Relaxed structures: HgZn3Te4

In HgZn3Te4, one Hg atom in 4 was replaced by Ga, Ag or Bi. All runs used one cell of 32 atoms, in which the atoms and the lattice relaxed.

HgZn3Te4 (Pmn21), relaxed in r2SCAN:
{"group": "Pmn2_1", "cell": {"a": 8.776, "b": 7.598, "c": 7.229}, "sites": [["Hg", "2a", 0, 0.1657, 0.0014], ["Te", "2a", 0, 0.1617, 0.3925], ["Te", "2a", 0, 0.8153, 0.8641], ["Te", "4b", 0.2387, 0.6593, 0.3628], ["Zn", "2a", 0, 0.8273, 0.4973], ["Zn", "4b", 0.2495, 0.3351, 0.4957]]}

HgZn3Te4 (Pmn21), relaxed in PBEsol:
{"group": "Pmn2_1", "cell": {"a": 8.702, "b": 7.535, "c": 7.165}, "sites": [["Hg", "2a", 0, 0.1658, 0.0007], ["Te", "2a", 0, 0.1619, 0.3919], ["Te", "2a", 0, 0.8157, 0.8645], ["Te", "4b", 0.2389, 0.6594, 0.3632], ["Zn", "2a", 0, 0.8277, 0.4974], ["Zn", "4b", 0.2494, 0.3349, 0.4958]]}

HgZn3Te4 (Pmn21), relaxed in HSE06:
{"group": "Pmn2_1", "cell": {"a": 8.813, "b": 7.63, "c": 7.25}, "sites": [["Hg", "2a", 0, 0.1656, 0], ["Te", "2a", 0, 0.1626, 0.3899], ["Te", "2a", 0, 0.817, 0.8651], ["Te", "4b", 0.2399, 0.6602, 0.3641], ["Zn", "2a", 0, 0.8283, 0.4972], ["Zn", "4b", 0.2495, 0.3349, 0.4959]]}

Ga substituting for Hg in HgZn3Te4 (Pmn21), 1 in 4, relaxed in r2SCAN (doubtful: the k-mesh, or the interpolation on it, may be too coarse):
32
Lattice="0 7.6011 7.2221 0 -7.602 7.2229 8.7742 -0.0004 7.2225" pbc="T T T"
Zn 0 1.315 3.653
Te 0 -1.226 4.471
Te 2.097 2.604 4.594
Zn 2.168 -5.057 7.247
Zn 4.403 -1.298 7.232
Zn 2.218 2.547 7.244
Hg 0 6.301 7.246
Ga 0 -1.262 7.27
Te 4.409 1.239 7.992
Te 0 -6.21 8.225
Te 2.27 -2.565 8.178
Te 6.458 -2.606 8.231
Te 0 1.373 8.17
Te 2.316 4.996 8.23
Hg 4.384 -6.341 10.823
Zn 2.176 -2.54 10.843
Zn 0 1.302 10.831
Hg 4.39 1.26 10.822
Zn 6.598 5.062 10.842
Zn 6.585 -2.55 10.885
Zn 2.19 5.051 10.884
Te 0 -1.228 11.613
Te 6.689 -5.02 11.817
Te 4.375 -1.407 11.804
Te 2.085 2.581 11.816
Te 6.677 2.603 11.816
Te 4.399 6.195 11.804
Zn 6.606 -5.058 14.47
Zn 4.371 -1.299 14.454
Zn 6.556 2.546 14.467
Te 4.366 1.238 15.215
Te 6.504 -2.566 15.401

Ga substituting for Hg in HgZn3Te4 (Pmn21), 1 in 4, relaxed in PBEsol (doubtful: the k-mesh, or the interpolation on it, may be too coarse):
32
Lattice="0 7.5606 7.1273 0 -7.5624 7.1292 8.7201 -0.0009 7.1282" pbc="T T T"
Zn 0 1.305 3.632
Te 0 -1.226 4.434
Te 2.088 2.594 4.521
Zn 2.151 -5.036 7.15
Zn 4.38 -1.279 7.135
Zn 2.207 2.536 7.147
Ga 0 -1.254 7.178
Hg 0 6.284 7.167
Te 4.381 1.242 7.887
Te 2.239 -2.542 8.049
Te 0 1.344 8.039
Te 0 -6.181 8.128
Te 6.425 -2.59 8.128
Te 2.296 4.972 8.127
Hg 4.358 -6.314 10.7
Zn 2.151 -2.523 10.701
Hg 4.362 1.248 10.699
Zn 0 1.278 10.688
Zn 6.569 5.038 10.7
Zn 6.543 -2.544 10.763
Zn 2.177 5.018 10.762
Te 0 -1.225 11.47
Te 6.653 -5.004 11.65
Te 4.342 -1.406 11.636
Te 2.067 2.558 11.649
Te 6.632 2.594 11.65
Te 4.378 6.156 11.635
Zn 6.569 -5.037 14.278
Zn 4.34 -1.28 14.263
Zn 6.513 2.535 14.275
Te 4.339 1.241 15.015
Te 6.482 -2.543 15.177

Ga substituting for Hg in HgZn3Te4 (Pmn21), 1 in 4, relaxed in HSE06:
32
Lattice="0 7.6311 7.2413 0 -7.6373 7.2478 8.8178 -0.0031 7.2445" pbc="T T T"
Zn 0 1.307 3.648
Te 0 -1.241 4.457
Te 2.117 2.595 4.599
Zn 2.2 -5.087 7.274
Ga 0 -1.266 7.287
Zn 4.415 -1.31 7.261
Zn 2.218 2.557 7.268
Hg 0 6.346 7.251
Te 4.413 1.239 8.037
Te 0 -6.248 8.227
Te 2.288 -2.592 8.217
Te 6.516 -2.601 8.236
Te 0 1.392 8.211
Te 2.302 5.034 8.233
Hg 4.41 -6.373 10.866
Zn 2.202 -2.561 10.89
Zn 6.621 -2.56 10.906
Zn 0 1.308 10.883
Hg 4.408 1.261 10.862
Zn 2.197 5.074 10.903
Zn 6.616 5.073 10.887
Te 0 -1.246 11.66
Te 4.407 -1.4 11.839
Te 2.113 2.589 11.848
Te 6.701 2.592 11.844
Te 4.411 6.234 11.836
Te 6.704 -5.045 11.851
Zn 6.618 -5.09 14.519
Zn 4.403 -1.313 14.506
Zn 6.6 2.553 14.512
Te 4.405 1.236 15.281
Te 6.53 -2.595 15.461

Ag substituting for Hg in HgZn3Te4 (Pmn21), 1 in 4, relaxed in r2SCAN:
32
Lattice="0 7.5939 7.2148 0 -7.5956 7.2166 8.7147 -0.0009 7.2157" pbc="T T T"
Zn 0 1.27 3.622
Te 0 -1.222 4.447
Te 2.071 2.589 4.604
Ag 0 -1.257 7.203
Zn 4.323 -1.324 7.242
Hg 0 6.337 7.178
Zn 2.192 -5.03 7.262
Zn 2.146 2.534 7.266
Te 4.349 1.222 7.993
Te 0 -6.201 8.191
Te 2.226 -2.576 8.195
Te 6.433 -2.588 8.205
Te 0 1.344 8.187
Te 2.282 5.007 8.204
Hg 4.355 -6.333 10.817
Zn 2.187 -2.56 10.823
Zn 0 1.329 10.814
Hg 4.359 1.262 10.816
Zn 6.528 5.035 10.823
Zn 6.575 -2.527 10.854
Zn 2.14 5.068 10.853
Te 0 -1.223 11.586
Te 6.634 -4.996 11.82
Te 4.363 -1.401 11.806
Te 2.081 2.598 11.819
Te 6.644 2.588 11.82
Te 4.352 6.194 11.805
Zn 6.523 -5.031 14.478
Zn 4.391 -1.324 14.458
Zn 6.568 2.533 14.481
Te 4.366 1.221 15.209
Te 6.489 -2.577 15.41

Ag substituting for Hg in HgZn3Te4 (Pmn21), 1 in 4, relaxed in PBEsol:
32
Lattice="0 7.5292 7.1477 0 -7.5314 7.15 8.6362 -0.0011 7.1488" pbc="T T T"
Zn 0 1.254 3.588
Te 0 -1.212 4.426
Te 2.053 2.567 4.56
Ag 0 -1.245 7.141
Hg 0 6.284 7.115
Zn 2.173 -4.987 7.195
Zn 4.284 -1.31 7.175
Zn 2.127 2.511 7.198
Te 4.309 1.213 7.923
Te 0 -6.152 8.113
Te 6.377 -2.566 8.128
Te 2.192 -2.547 8.111
Te 0 1.314 8.104
Te 2.259 4.964 8.127
Hg 4.316 -6.28 10.721
Zn 2.166 -2.538 10.72
Zn 0 1.312 10.711
Hg 4.32 1.251 10.72
Zn 6.47 4.993 10.719
Zn 6.518 -2.505 10.754
Zn 2.119 5.025 10.753
Te 0 -1.215 11.481
Te 6.574 -4.955 11.708
Te 4.323 -1.386 11.693
Te 2.063 2.575 11.707
Te 6.584 2.566 11.708
Te 4.313 6.144 11.692
Zn 6.463 -4.988 14.344
Zn 4.353 -1.311 14.324
Zn 6.509 2.51 14.347
Te 4.327 1.212 15.072
Te 6.444 -2.548 15.259

Ag substituting for Hg in HgZn3Te4 (Pmn21), 1 in 4, relaxed in HSE06:
32
Lattice="0 7.6119 7.2419 0 -7.6153 7.2454 8.7689 -0.0017 7.2436" pbc="T T T"
Zn 0 1.263 3.63
Te 0 -1.236 4.469
Te 2.094 2.583 4.613
Ag 0 -1.255 7.239
Hg 0 6.355 7.218
Zn 2.208 -5.038 7.289
Zn 4.352 -1.324 7.273
Zn 2.161 2.537 7.289
Te 4.376 1.232 8.045
Te 0 -6.222 8.213
Te 2.239 -2.574 8.223
Te 6.486 -2.587 8.225
Te 0 1.347 8.219
Te 2.282 5.027 8.224
Hg 4.383 -6.354 10.87
Zn 2.202 -2.565 10.864
Zn 6.616 -2.532 10.891
Zn 0 1.32 10.858
Hg 4.386 1.259 10.868
Zn 6.567 5.048 10.862
Zn 2.153 5.081 10.889
Te 0 -1.239 11.652
Te 4.391 -1.398 11.847
Te 4.378 6.216 11.845
Te 6.664 -5.019 11.858
Te 2.105 2.595 11.856
Te 6.675 2.582 11.856
Zn 6.561 -5.04 14.532
Zn 4.416 -1.326 14.517
Zn 6.608 2.536 14.533
Te 4.393 1.23 15.289
Te 6.53 -2.576 15.466

Bi substituting for Hg in HgZn3Te4 (Pmn21), 1 in 4, relaxed in r2SCAN (doubtful: the k-mesh, or the interpolation on it, may be too coarse):
32
Lattice="0 7.6923 7.2477 0 -7.6857 7.2408 8.8406 0.0033 7.2442" pbc="T T T"
Zn 0 1.287 3.622
Te 0 -1.241 4.416
Te 2.101 2.601 4.604
Hg 0 6.409 7.053
Zn 2.223 -5.217 7.238
Zn 4.456 -1.305 7.233
Zn 2.28 2.657 7.246
Bi 0 -1.255 7.742
Te 4.39 1.222 8.019
Te 0 -6.298 8.2
Te 6.544 -2.571 8.208
Te 2.297 5.118 8.212
Te 2.52 -2.788 8.292
Te 0 1.732 8.281
Hg 4.419 -6.409 10.863
Zn 2.262 -2.611 10.938
Zn 6.665 -2.546 10.877
Hg 4.421 1.28 10.867
Zn 0 1.413 10.916
Zn 2.176 5.143 10.881
Zn 6.578 5.078 10.941
Te 0 -1.228 11.433
Te 6.71 -5.039 11.844
Te 4.444 -1.406 11.837
Te 6.74 2.604 11.849
Te 2.131 2.65 11.848
Te 4.396 6.283 11.84
Zn 6.618 -5.213 14.482
Zn 4.385 -1.302 14.477
Zn 6.56 2.661 14.49
Te 4.451 1.225 15.263
Te 6.321 -2.784 15.536

Bi substituting for Hg in HgZn3Te4 (Pmn21), 1 in 4, relaxed in PBEsol (doubtful: the k-mesh, or the interpolation on it, may be too coarse):
32
Lattice="0 7.6343 7.1755 0 -7.6283 7.1693 8.7723 0.003 7.1724" pbc="T T T"
Zn 0 1.282 3.596
Te 0 -1.235 4.384
Te 2.09 2.583 4.552
Hg 0 6.362 7.005
Zn 2.201 -5.182 7.166
Zn 4.421 -1.287 7.161
Zn 2.269 2.636 7.173
Bi 0 -1.244 7.639
Te 4.36 1.218 7.943
Te 0 -6.259 8.125
Te 6.493 -2.554 8.13
Te 2.279 5.078 8.133
Te 2.506 -2.77 8.206
Te 0 1.725 8.192
Hg 4.387 -6.361 10.759
Zn 2.238 -2.586 10.827
Zn 6.605 -2.533 10.773
Hg 4.386 1.27 10.763
Zn 0 1.389 10.804
Zn 6.534 5.045 10.83
Zn 2.167 5.098 10.776
Te 0 -1.222 11.329
Te 6.658 -5.006 11.721
Te 4.408 -1.391 11.714
Te 2.114 2.626 11.724
Te 6.683 2.586 11.725
Te 4.364 6.24 11.717
Zn 6.572 -5.179 14.339
Zn 4.351 -1.284 14.334
Zn 6.504 2.639 14.345
Te 4.412 1.221 15.116
Te 6.266 -2.767 15.378

Bi substituting for Hg in HgZn3Te4 (Pmn21), 1 in 4, relaxed in HSE06:
32
Lattice="0 7.706 7.2719 0 -7.6972 7.2627 8.8718 0.0044 7.2673" pbc="T T T"
Zn 0 1.258 3.624
Te 0 -1.255 4.476
Te 2.117 2.588 4.616
Hg 0 6.42 7.031
Zn 2.225 -5.221 7.262
Zn 4.475 -1.299 7.257
Zn 2.294 2.665 7.272
Bi 0 -1.261 7.885
Te 4.41 1.233 8.067
Te 0 -6.323 8.212
Te 6.581 -2.562 8.217
Te 2.291 5.14 8.222
Te 2.536 -2.788 8.314
Te 0 1.739 8.303
Hg 4.436 -6.419 10.9
Zn 6.707 -2.535 10.896
Hg 4.435 1.283 10.905
Zn 0 1.43 10.943
Zn 2.165 5.166 10.901
Zn 2.292 -2.626 10.964
Zn 6.58 5.076 10.969
Te 0 -1.24 11.434
Te 6.718 -5.05 11.875
Te 4.468 -1.391 11.87
Te 6.755 2.593 11.883
Te 2.154 2.651 11.88
Te 4.404 6.311 11.875
Zn 6.647 -5.217 14.529
Zn 4.396 -1.294 14.524
Zn 6.578 2.669 14.54
Te 4.461 1.237 15.335
Te 6.336 -2.784 15.582
